Relaxed structures: Hf3Ti2N5

In Hf3Ti2N5, every Ti atom was replaced by V, Cr, Zr or W. Each began in the structure of Hf3Ti2N5, and the atoms and the lattice relaxed within its symmetry.

Hf3Zr2N5 (R-3m), held on the lattice of Hf3Ti2N5, relaxed in PBEsol (VASP):
{"group": "R-3m", "cell": {"a": 3.115, "c": 37.723}, "sites": [["Hf", "3a", 0, 0, 0], ["Hf", "6c", 0, 0, 0.2], ["N", "3b", 0, 0, 0.5], ["N", "6c", 0, 0, 0.1014], ["N", "6c", 0, 0, 0.3011], ["Zr", "6c", 0, 0, 0.4003]]}
